Relaxed structures: Y2Pt2In3

One point defect at a time was put into Y2Pt2In3: Y vacancy; Pt vacancy; In-on-Pt antisite. The perfect cell has 28 atoms. Its lattice was held, and the atoms relaxed.

Y2Pt2In3 (C2/m), relaxed in PBEsol:
{"group": "C2/m", "cell": {"a": 10.226, "b": 4.356, "c": 7.31, "beta": 111.91}, "sites": [["In", "2a", 0, 0, 0], ["In", "4i", 0.1229, 0, 0.4426], ["Pt", "4i", 0.1524, 0.5, 0.2062], ["Y", "4i", 0.1486, 0.5, 0.7948]]}

A neutral Y vacancy in Y2Pt2In3 (C2/m), 28-atom cell, relaxed in r2SCAN:
27
Lattice="-2.8005 4.3634 6.829 -2.8005 -4.3634 6.829 10.4197 0 -0.0329" pbc="T T T"
In 0.091 0 0.016
Pt 6.331 0 1.341
In 0.109 0 3.017
In 2.363 -2.013 3.691
In 2.363 2.013 3.691
In 7.596 0 3.782
Pt 6.575 -2.194 5.428
Y 4.516 0 5.441
Pt 6.575 2.194 5.428
Y -0.634 -2.212 5.455
Pt 1.376 0 5.535
Y -0.634 2.212 5.455
In -2.767 0 6.787
In 2.325 -2.275 6.856
In 2.325 2.275 6.856
Y 5.488 -2.16 8.214
Pt -1.896 -2.14 8.219
Pt 3.404 0 8.188
Pt -1.896 2.14 8.219
Y 5.488 2.16 8.214
Y 0.25 0 8.321
In 2.458 -2.229 9.831
In 2.458 2.229 9.831
In -2.754 0 9.855
In 4.767 0 10.62
Pt -1.259 0 12.082
Y 1.735 0 12.194

A neutral Y vacancy in Y2Pt2In3 (C2/m), 28-atom cell, relaxed in PBEsol:
27
Lattice="-2.7275 4.3555 6.7823 -2.7275 -4.3555 6.7823 10.2256 0 -0.0009" pbc="T T T"
In 0.099 0 0.013
Pt 6.206 0 1.358
In 0.125 0 2.994
In 2.333 -2.026 3.692
In 2.333 2.026 3.692
In 7.478 0 3.781
Y -0.612 -2.197 5.403
Pt 6.493 -2.193 5.414
Y 4.446 0 5.43
Y -0.612 2.197 5.403
Pt 6.493 2.193 5.414
Pt 1.384 0 5.508
In -2.697 0 6.743
In 2.285 -2.276 6.836
In 2.285 2.276 6.836
Y 5.413 -2.156 8.182
Pt -1.828 -2.141 8.164
Pt 3.34 0 8.152
Pt -1.828 2.141 8.164
Y 5.413 2.156 8.182
Y 0.271 0 8.272
In 2.441 -2.23 9.789
In -2.682 0 9.785
In 2.441 2.23 9.789
In 4.707 0 10.565
Pt -1.213 0 12.021
Y 1.735 0 12.138

A neutral Pt vacancy in Y2Pt2In3 (C2/m), 28-atom cell, relaxed in r2SCAN:
27
Lattice="-2.8005 4.3634 6.829 -2.8005 -4.3634 6.829 10.4197 0 -0.0329" pbc="T T T"
In 10.373 0 0.011
Y 3.127 0 1.339
Pt 6.263 0 1.383
In 0.199 0 3.156
In 2.379 -2.156 3.809
In 7.63 0 3.779
In 2.379 2.156 3.809
Y -0.727 -2.249 5.426
Pt 6.591 -2.17 5.386
Y 4.524 0 5.403
Y -0.727 2.249 5.426
Pt 6.591 2.17 5.386
In 2.334 -2.138 6.785
In -2.71 0 6.808
In 2.334 2.138 6.785
Y 5.485 -2.161 8.166
Pt 3.418 0 8.196
Y 5.485 2.161 8.166
Pt -1.791 -2.194 8.259
Y 0.311 0 8.318
Pt -1.791 2.194 8.259
In 2.476 -2.195 9.819
In -2.776 0 9.807
In 2.476 2.195 9.819
In 4.76 0 10.61
Pt -1.441 0 12.176
Y 1.694 0 12.232

A neutral Pt vacancy in Y2Pt2In3 (C2/m), 28-atom cell, relaxed in PBEsol:
27
Lattice="-2.7275 4.3555 6.7823 -2.7275 -4.3555 6.7823 10.2256 0 -0.0009" pbc="T T T"
In 10.177 0 0.046
Y 3.07 0 1.339
Pt 6.142 0 1.378
In 0.204 0 3.148
In 2.348 -2.147 3.796
In 7.501 0 3.772
In 2.348 2.147 3.796
Y -0.693 -2.233 5.392
Pt 6.497 -2.167 5.377
Y 4.457 0 5.392
Y -0.693 2.233 5.392
Pt 6.497 2.167 5.377
In 2.308 -2.128 6.752
In -2.65 0 6.764
In 2.308 2.128 6.752
Y 5.408 -2.156 8.143
Y 5.408 2.156 8.143
Pt -1.74 -2.19 8.204
Pt 3.368 0 8.164
Pt -1.74 2.19 8.204
Y 0.327 0 8.265
In 2.454 -2.197 9.769
In -2.693 0 9.753
In 2.454 2.197 9.769
In 4.707 0 10.567
Pt -1.355 0 12.114
Y 1.707 0 12.164

A neutral In-on-Pt antisite in Y2Pt2In3 (C2/m), 28-atom cell, relaxed in r2SCAN:
28
Lattice="-2.8005 4.3634 6.829 -2.8005 -4.3634 6.829 10.4197 0 -0.0329" pbc="T T T"
In 10.395 0 -0.032
Y 3.059 0 1.382
Pt 6.257 0 1.442
In -0.096 0 2.909
In 2.443 -2.306 3.783
In 7.582 0 3.81
In 2.443 2.306 3.783
In 1.443 0 5.33
Y -0.753 -2.252 5.429
Pt 6.601 -2.181 5.386
Y 4.641 0 5.423
Pt 6.601 2.181 5.386
Y -0.753 2.252 5.429
In 2.397 -2.248 6.841
In -2.723 0 6.841
In 2.397 2.248 6.841
Y 5.489 -2.164 8.184
Pt 3.448 0 8.171
Y 5.489 2.164 8.184
Pt -1.787 -2.198 8.289
Y 0.296 0 8.274
Pt -1.787 2.198 8.289
In 2.477 -2.161 9.828
In -2.789 0 9.831
In 2.477 2.161 9.828
In 4.751 0 10.595
Pt -1.466 0 12.216
Y 1.731 0 12.249

A neutral In-on-Pt antisite in Y2Pt2In3 (C2/m), 28-atom cell, relaxed in PBEsol:
28
Lattice="-2.7275 4.3555 6.7823 -2.7275 -4.3555 6.7823 10.2256 0 -0.0009" pbc="T T T"
In 10.203 0 -0.002
Y 3.013 0 1.383
Pt 6.138 0 1.445
In -0.073 0 2.897
In 2.402 -2.286 3.767
In 7.454 0 3.809
In 2.402 2.286 3.767
In 1.415 0 5.324
Y -0.718 -2.247 5.387
Pt 6.502 -2.179 5.385
Y 4.575 0 5.409
Y -0.718 2.247 5.387
Pt 6.502 2.179 5.385
In 2.371 -2.239 6.811
In -2.65 0 6.792
In 2.371 2.239 6.811
Pt 3.398 0 8.132
Pt -1.736 -2.194 8.223
Y 5.413 -2.159 8.159
Y 0.316 0 8.242
Pt -1.736 2.194 8.223
Y 5.413 2.159 8.159
In 2.459 -2.161 9.786
In -2.707 0 9.768
In 2.459 2.161 9.786
In 4.697 0 10.547
Pt -1.381 0 12.146
Y 1.733 0 12.181
